Crystal record: Co3Cu2 (C2/m)

The starting structure is that of Co (Fm-3m), with 2/5 of the Co replaced by Cu in one ordered arrangement.

How was it computed?
The geometry is from PBEsol (VASP, 500 eV cutoff) under symmetry constraints. Values from the machine-learned potential SevenNet-l3i5 follow a separate relaxation.

Computing times, on virtual CPUs of a shared server
Method | k-points | One run
PBEsol (VASP) | 13×13×10 | 3.2 min on 8 CPUs
SevenNet-l3i5 | n/a | under 1 s on 1 CPU
One run is the wall time to compute the 5-atom cell from scratch, at fixed geometry with those k-points, plus any analysis of its bands, orbitals and charges, which differs between methods.

The density of states is a broadened average over interpolated bands, and can be 20% or more from the value at the Fermi level itself. The spins were started parallel, and another order may lie lower.

What does the calculation predict?
Formation energy (eV/atom): PBEsol gives 0.143, SevenNet-l3i5 gives 0.096
Spin moment per atom (μB): PBEsol gives 0.95
Volume per atom (Å³): PBEsol gives 10.77, SevenNet-l3i5 gives 11.03
Bulk modulus (GPa): SevenNet-l3i5 gives 244
Density of states at E_F (states/eV per atom): PBEsol gives 1.05

It has no band gap in PBEsol, and the states at the Fermi level are mainly Co d. The force field MEAM disagrees on the bulk modulus, giving 161 GPa.

What is known of its stability?
At 0 K, SevenNet-l3i5 finds no imaginary vibration in a supercell of 40 atoms. In PBEsol it is unstable against its elements.

Where are the atoms?
The crystal is monoclinic (C2/m). Its primitive cell in POSCAR format:
Co3Cu2
1.0
3.9158 -1.7417 -0.0085
3.9158 1.7417 -0.0085
-3.9243 0 3.9552
Co Cu
3 2
Direct
0.7959 0.7959 0.6868
0.2041 0.2041 0.3132
0 0 0.5
0.602 0.602 0.9024
0.398 0.398 0.0976